Relaxed structures: MoZrSe4

Biaxial strain was applied to MoZrSe4 in the (0001) plane. Positive strain is tensile. The atoms and the rest of the lattice relaxed, so that the only stress is the imposed one.

MoZrSe4 (P-6m2), -2% biaxial strain in the (0001) plane, relaxed in rev-vdW-DF2 (VASP):
{"group": "P-6m2", "cell": {"a": 3.42, "c": 13.049}, "sites": [["Mo", "1b", 0, 0, 0.5], ["Se", "2g", 0, 0, 0.1358], ["Se", "2h", "1/3", "2/3", 0.3746], ["Zr", "1c", "1/3", "2/3", 0]]}

MoZrSe4 (P-6m2), -1% biaxial strain in the (0001) plane, relaxed in rev-vdW-DF2 (VASP):
{"group": "P-6m2", "cell": {"a": 3.455, "c": 12.997}, "sites": [["Mo", "1b", 0, 0, 0.5], ["Se", "2g", 0, 0, 0.1354], ["Se", "2h", "1/3", "2/3", 0.3749], ["Zr", "1c", "1/3", "2/3", 0]]}

MoZrSe4 (P-6m2), +1% biaxial strain in the (0001) plane, relaxed in rev-vdW-DF2 (VASP):
{"group": "P-6m2", "cell": {"a": 3.525, "c": 12.877}, "sites": [["Mo", "1b", 0, 0, 0.5], ["Se", "2g", 0, 0, 0.135], ["Se", "2h", "1/3", "2/3", 0.3753], ["Zr", "1c", "1/3", "2/3", 0]]}

MoZrSe4 (P-6m2), +2% biaxial strain in the (0001) plane, relaxed in rev-vdW-DF2 (VASP):
{"group": "P-6m2", "cell": {"a": 3.56, "c": 12.791}, "sites": [["Mo", "1b", 0, 0, 0.5], ["Se", "2g", 0, 0, 0.135], ["Se", "2h", "1/3", "2/3", 0.3753], ["Zr", "1c", "1/3", "2/3", 0]]}

MoZrSe4 (P-6m2), +2% biaxial strain in the (0001) plane, other dimensions held, relaxed in rev-vdW-DF2 (VASP):
{"group": "P-6m2", "cell": {"a": 3.56, "c": 12.941}, "sites": [["Mo", "1b", 0, 0, 0.5], ["Se", "2g", 0, 0, 0.1336], ["Se", "2h", "1/3", "2/3", 0.3766], ["Zr", "1c", "1/3", "2/3", 0]]}
